Relaxed structures: GeSiO4

One point defect at a time was put into GeSiO4: O vacancy (next to 1 Ge and 2 Si); Si vacancy; Ge vacancy. The perfect cell has 24 atoms. Its lattice was held, and the atoms relaxed.

A neutral O vacancy (next to 1 Ge and 2 Si) in GeSiO4 (P21212), 24-atom cell, relaxed in PBE (VASP):
23
Lattice="-4.2365 4.6825 0 -4.2365 -4.6825 0 4.2365 0 5.2556" pbc="T T T"
Ge -6.336 -0.002 0.52
Ge -2.167 0.002 0.54
O -5.37 1.533 0.698
O -1.195 1.576 0.772
O -3.069 3.131 0.805
O -3.104 -1.601 0.859
O -3.123 -3.855 1.993
Si -1.957 -2.434 1.975
O -1.158 -0.861 2.018
O -5.319 -0.846 2.028
O -3.158 0.801 2.019
Si -2.133 2.329 2.169
Si -0.014 -0.002 3.146
Si -4.361 0.074 3.169
O -1.045 -3.139 3.288
O 0.989 -1.528 3.316
O -1.006 1.499 3.255
Ge 0.319 2.531 4.385
O -0.996 -0.801 4.493
O 0.925 0.73 4.506
O -3.31 0.754 4.502
O -1.027 3.958 4.53
Ge 0.003 -2.338 4.799

A neutral Si vacancy in GeSiO4 (P21212), 24-atom cell, spin-polarized, relaxed in PBE (VASP):
23
Lattice="-4.2365 4.6825 0 -4.2365 -4.6825 0 4.2365 0 5.2556" pbc="T T T"
Ge -2.147 -0.096 0.576
Ge -6.326 0.096 0.576
O -3.127 -1.634 0.717
O -5.346 1.634 0.717
O -1.214 1.591 0.746
O -3.022 3.092 0.746
O -3.28 -4.007 1.909
O -0.957 -0.676 1.909
O -5.335 -0.809 1.98
O -3.138 0.809 1.98
Si -2.118 2.341 2.131
Si 0 0 3.144
Si -4.236 0 3.17
O -0.96 -3.253 3.336
O 0.996 -1.562 3.263
O -3.277 -1.43 3.336
O -0.996 1.562 3.263
O -0.981 -0.752 4.456
O -3.232 0.747 4.535
O 0.981 0.752 4.456
O -1.004 3.935 4.535
Ge -0.02 -2.369 4.72
Ge 0.02 2.369 4.72

A neutral Ge vacancy in GeSiO4 (P21212), 24-atom cell, spin-polarized, relaxed in PBE (VASP):
23
Lattice="-4.2365 4.6825 0 -4.2365 -4.6825 0 4.2365 0 5.2556" pbc="T T T"
Ge -2.118 0 0.583
O -3.03 -1.65 0.727
O -1.206 1.65 0.727
O -5.44 1.607 0.76
O -3.033 3.076 0.76
O -3.263 -3.82 2.044
O -5.21 -0.862 2.044
O -1.094 -0.819 1.956
O -3.142 0.819 1.956
Si -2.18 -2.498 2.107
Si -2.056 2.498 2.107
Si -4.214 0.004 3.092
Si -0.022 -0.004 3.092
O -1.058 -3.193 3.242
O 1.058 -1.49 3.242
O -3.155 -1.539 3.327
O -1.081 1.539 3.327
O -0.917 -0.759 4.434
O -3.32 0.759 4.434
O 0.89 0.693 4.563
O -0.89 3.989 4.563
Ge 0 -2.341 4.663
Ge 0 2.341 4.806
